Cs2In2Fe2O7 (P-31m)

The starting structure is that of Rb2In4O7 (P-31m), with the In on one of its sites replaced by Fe, and Rb replaced by Cs.

Method
VASP relaxed the atoms and the lattice in PBE+U, with PBE PAW potentials (O, Fe_pv, In_d, Cs_sv), a 520 eV cutoff, Gaussian smearing of 0.05 eV, U = 5.3 eV on Fe d and 5×5×3 k-points along the computed cell's own vectors. r2SCAN was run once at that geometry, with no U, from the same starting spins. The spins are collinear and spin–orbit coupling is left out, so no moment has an orbital part. An atom's moment is the part within a sphere round it, so the atoms' moments needn't add up to the cell's. In a test, such moments on V to Ni lay typically 0.2 to 0.4 μB from measured ordered moments. In a test, a search of spin orders like the one below ended with antiparallel spins for three in four known antiferromagnets, and with parallel ones for seven in eight ferromagnets.

Computing times, on virtual CPUs of a shared server
Method | k-points | Work | Runs | Total CPU time
PBE+U (VASP) | 5×5×3 | 1 cell of 13 atoms, relaxed | 7 | 88 min
r2SCAN (VASP) | 5×5×3 | 1 cell of 13 atoms, fixed geometry | 1 | 9.8 min
A total includes any relaxation, mostly from another method's geometry, and further runs for band edges, spin states, other properties or references, whose cells and meshes can differ.

The PBE+U formation energy is against the pure elements, each relaxed by the same method but with no U on Fe. It includes the fitted corrections of Wang et al. (2021) that the Materials Project uses: −0.687 eV for each O and −2.256 eV for each Fe. In a test on known compounds, such values lay typically 0.05 eV per atom from measured enthalpies, and over 0.18 in one case of ten. It doesn't show whether the crystal is stable against other compounds.

Results
Property | Method and value
Net spin moment of the 13-atom cell | PBE+U gives 0.00 μB, r2SCAN gives 0.00 μB
Formation energy | PBE+U gives −1.708 eV/atom
Volume | PBE+U gives 15.44 Å³ per atom

In PBE+U the state given has antiparallel spins that cancel, and a gap at the computed k-points. Its spins started with sizes of 5 μB on Fe. The crystal was first relaxed from a start with parallel spins, and two other patterns of signs were then tried at that geometry. The lower lay 21 meV per atom of Fe below the first state, so it was relaxed in its turn and is the one given. The first had parallel spins, with a net moment of 10.00 μB for this cell. An order that wasn't tried may lie lower. The relaxation kept the symmetry of the atoms and their starting spins. Any distortions of under 0.02 Å were then averaged out.

Structure
The crystal is trigonal (P-31m). Its 13-atom cell in POSCAR format:
Cs2In2Fe2O7
1.0
5.5803 0 0
-2.7902 4.8327 0
0 0 7.4421
O Fe In Cs
7 2 2 2
Direct
0.3661 0 0.6482
0.6339 0.6339 0.6482
0.3661 0.3661 0.3518
0 0.6339 0.3518
0 0.3661 0.6482
0 0 0
0.6339 0 0.3518
0.6667 0.3333 0.5
0.3333 0.6667 0.5
0 0 0.7169
0 0 0.2831
0.3333 0.6667 0
0.6667 0.3333 0

Spin moments in μB, in the same order of atoms:
PBE+U: 0.00 0.00 0.00 0.00 0.00 0.00 0.00 4.30 −4.30 0.00 0.00 0.00 0.00
r2SCAN: 0.00 0.00 0.00 0.00 0.00 0.00 0.00 4.13 −4.13 0.00 0.00 0.01 −0.01